Orthorhombic Rb2EuZn7 from first principles

The starting structure is that of K2SrIn7 (Cmcm), with Sr replaced by Eu, In replaced by Zn, and K replaced by Rb.

VASP relaxed the atoms and the lattice in PBE+U, with PBE PAW potentials (Zn, Rb_sv, Eu), a 520 eV cutoff, Gaussian smearing of 0.1 eV, U = 6 eV on Eu f and 6×6×1 k-points along the computed cell's own vectors. The spins are collinear and spin–orbit coupling is left out, so no moment has an orbital part. An atom's moment is the part within a sphere round it, so the atoms' moments needn't add up to the cell's. In a test, a search of spin orders like the one below ended with antiparallel spins for three in four known antiferromagnets, and with parallel ones for seven in eight ferromagnets.

Computing times, on virtual CPUs of a shared Intel Xeon server
Method | k-points | Work | Runs | Total CPU time
PBE+U (VASP) | 6×6×1 | 1 cell of 20 atoms, relaxed | 10 | 48 h
A total includes any relaxation, mostly from another method's geometry, and further runs for band edges, spin states, other properties or references, whose cells and meshes can differ.

The atoms moved far, or the cell changed much in shape, as it relaxed. So its bonds may not be those of the starting structure. The PBE+U formation energy is against the pure elements, each relaxed by the same method, and has no fitted corrections. In a test on known compounds, such values lay typically 0.05 eV per atom from measured enthalpies, and over 0.18 in one case of ten. It doesn't show whether the crystal is stable against other compounds.

Property | Method and value
Net spin moment of the 20-atom cell | PBE+U gives 0.00 μB
Formation energy | PBE+U gives −0.005 eV/atom
Volume | PBE+U gives 27.45 Å³ per atom

In PBE+U the state given has antiparallel spins that cancel, and no gap or one of under 0.1 eV. Its spins started with sizes of 7 μB on Eu. The crystal was first relaxed from a start with parallel spins, and one other pattern of signs was then tried at that geometry. That lay 2 meV per atom of Eu below the first state, so it was relaxed in its turn and is the one given. The first had parallel spins, with a net moment of 14.54 μB for this cell. So small a difference leaves the true order open. The relaxation kept the symmetry of the atoms and their starting spins. Any distortions of under 0.02 Å were then averaged out.

The crystal is orthorhombic (Cmcm). Its 20-atom cell in fractional coordinates:
a, b, c = 6.114, 6.114, 20.661 Å; α, β, γ = 90°, 90°, 134.7°
Zn 0.1532 0.8468 0.3532
Zn 0.8468 0.1532 0.8532
Zn 0.8468 0.1532 0.6468
Zn 0.1532 0.8468 0.1468
Zn 0.5715 0.4285 0.3847
Zn 0.4285 0.5715 0.8847
Zn 0.4285 0.5715 0.6153
Zn 0.5715 0.4285 0.1153
Zn 0.0012 0.9988 0.75
Zn 0.9988 0.0012 0.25
Zn 0.3882 0.6118 0.3108
Zn 0.6118 0.3882 0.8108
Zn 0.6118 0.3882 0.6892
Zn 0.3882 0.6118 0.1892
Rb 0.8629 0.1371 0.4455
Rb 0.1371 0.8629 0.9455
Rb 0.1371 0.8629 0.5545
Rb 0.8629 0.1371 0.0545
Eu 0.2935 0.7065 0.75
Eu 0.7065 0.2935 0.25

Spin moments in μB, in the same order of atoms:
PBE+U: 0.00 0.00 0.00 0.00 −0.01 0.01 0.01 −0.01 0.00 0.00 0.00 0.00 0.00 0.00 0.00 0.00 0.00 0.00 6.75 −6.75